Cubic BaSnHf2O6 from first principles

This crystal was built from BaSrHf2O6 (F-43m; itself made from BaSrZrSnO6 by substitution) by replacing Sr by Sn.

HSE06: hybrid DFT (our DFT code), gave the structure
r2SCAN: meta-GGA DFT (our DFT code), relaxed for itself
SevenNet-l3i5: machine-learned potential, relaxed for itself
r2SCAN+rVV10: meta-GGA DFT (our DFT code), relaxed for itself

Computing times, on virtual CPUs of a shared AMD EPYC server
Method | k-points | One run
HSE06 (our DFT code) | 6×6×6 | 70 s on 4 CPUs
r2SCAN (our DFT code) | 6×6×6 | 28 s on 1 CPU
r2SCAN+rVV10 (our DFT code) | 6×6×6 | 18 s on 1 CPU
MS1 (VASP) | 6×6×6 | not given
HSE06+BSE (VASP) | 5×5×5 | not given
SevenNet-l3i5 | n/a | 1.2 s on 1 CPU
One run is the wall time to compute the 10-atom cell from scratch, at fixed geometry with those k-points, plus any analysis of its bands, orbitals and charges, which differs between methods. The time of a method with +BSE in its name includes its semilocal bands and screening, but not the run whose gap it borrows.

A machine-learned potential finds that this structure, once disturbed, distorts and gains at least 49 meV per atom.

Property | HSE06 | r2SCAN | SevenNet-l3i5 | r2SCAN+rVV10
Band gap (eV) | 3.75 | 3.09 | n/a | 3.06
Formation energy (eV/atom) | −2.916 | −3.094 | −2.904 | −3.161
Volume per atom (Å³) | 14.27 | 14.29 | 14.54 | 14.17
Bulk modulus (GPa) | n/a | n/a | 160 | n/a
Harmonic-mean electron mass (m_e) | 0.359 | 0.374 | n/a | 0.368
Harmonic-mean hole mass (m_e) | n/a | 0.90 | n/a | 0.89

In HSE06 the gap is indirect. Excitons were added by the Bethe-Salpeter equation (HSE06+BSE, in VASP), on PBEsol bands moved rigidly to the gap of HSE06. The equation's k-mesh and limited bands can put its refractive index 5% off, or 10% near the absorption edge. HSE06's gap is often 1 to 3 eV too narrow in a wide-gap crystal, and about 1 eV in a thin film, which puts the excitons too low by as much, and an index up to 15% too high. In HSE06+BSE, the mean refractive index at 589 nm is 2.64.

At 0 K, SevenNet-l3i5 finds it unstable, with imaginary vibration at the zone centre (down to 129i cm⁻¹).

The crystal is cubic (Fm-3m). Its primitive cell in POSCAR format:
BaSnHf2O6
1.0
0 4.1472 4.1472
4.1472 0 4.1472
4.1472 4.1472 0
O Sn Ba Hf
6 1 1 2
Direct
0.75 0.25 0.25
0.25 0.75 0.75
0.25 0.25 0.75
0.75 0.75 0.25
0.75 0.25 0.75
0.25 0.75 0.25
0.75 0.75 0.75
0.25 0.25 0.25
0.5 0.5 0.5
0 0 0

Hf has 6 O at 2.07 Å.